Relaxed structures: MnPt2Ni5

In MnPt2Ni5, one Ni atom in 20 (site 2 of 4) was replaced by Li or Ag. All runs used one cell of 32 atoms, in which the atoms and the lattice relaxed.

Li substituting for Ni (site 2 of 4) in MnPt2Ni5 (Pmmm), 1 in 20, spin-polarized, relaxed in PBEsol:
{"group": "Fmmm", "cell": {"a": 7.272, "b": 14.441, "c": 14.458}, "sites": [["Li", "4b", 0, 0, 0.5], ["Mn", "8c", 0, 0.25, 0.25], ["Mn", "8i", 0, 0, 0.2513], ["Ni", "4a", 0, 0, 0], ["Ni", "8h", 0, 0.2489, 0.5], ["Ni", "16j", 0.25, 0.25, 0.1235], ["Ni", "16k", 0.25, 0.1246, 0.25], ["Ni", "16n", 0.2475, 0, 0.1248], ["Ni", "16o", 0.2473, 0.127, 0], ["Pt", "16m", 0, 0.1243, 0.3768], ["Pt", "16m", 0, 0.1251, 0.1243]]}

Li substituting for Ni (site 2 of 4) in MnPt2Ni5 (Pmmm), 1 in 20, spin-polarized, relaxed in r2SCAN (doubtful):
{"group": "Fmmm", "cell": {"a": 7.328, "b": 14.619, "c": 14.652}, "sites": [["Li", "4a", 0, 0, 0], ["Mn", "8c", 0, 0.25, 0.25], ["Mn", "8i", 0, 0, 0.2488], ["Ni", "4b", 0, 0, 0.5], ["Ni", "8h", 0, 0.2489, 0], ["Ni", "16j", 0.25, 0.25, 0.122], ["Ni", "16k", 0.25, 0.1245, 0.25], ["Ni", "16n", 0.2476, 0, 0.3758], ["Ni", "16o", 0.248, 0.1276, 0.5], ["Pt", "16m", 0, 0.1248, 0.1215], ["Pt", "16m", 0, 0.1251, 0.378]]}

Ag substituting for Ni (site 2 of 4) in MnPt2Ni5 (Pmmm), 1 in 20, spin-polarized, relaxed in PBEsol:
{"group": "Fmmm", "cell": {"a": 7.248, "b": 14.562, "c": 14.626}, "sites": [["Ag", "4a", 0, 0, 0], ["Mn", "8c", 0, 0.25, 0.25], ["Mn", "8i", 0, 0, 0.2493], ["Ni", "4b", 0, 0, 0.5], ["Ni", "8h", 0, 0.2491, 0], ["Ni", "16j", 0.25, 0.25, 0.1239], ["Ni", "16k", 0.25, 0.1253, 0.25], ["Ni", "16n", 0.2458, 0, 0.3721], ["Ni", "16o", 0.2465, 0.1293, 0.5], ["Pt", "16m", 0, 0.1252, 0.3758], ["Pt", "16m", 0, 0.1282, 0.1274]]}

Ag substituting for Ni (site 2 of 4) in MnPt2Ni5 (Pmmm), 1 in 20, spin-polarized, relaxed in r2SCAN (doubtful):
{"group": "Fmmm", "cell": {"a": 7.288, "b": 14.768, "c": 14.83}, "sites": [["Ag", "4b", 0, 0, 0.5], ["Mn", "8c", 0, 0.25, 0.25], ["Mn", "8i", 0, 0, 0.2511], ["Ni", "4a", 0, 0, 0], ["Ni", "8h", 0, 0.2492, 0.5], ["Ni", "16j", 0.25, 0.25, 0.1221], ["Ni", "16k", 0.25, 0.1247, 0.25], ["Ni", "16n", 0.2455, 0, 0.1274], ["Ni", "16o", 0.2471, 0.1298, 0], ["Pt", "16m", 0, 0.125, 0.1219], ["Pt", "16m", 0, 0.1287, 0.3742]]}
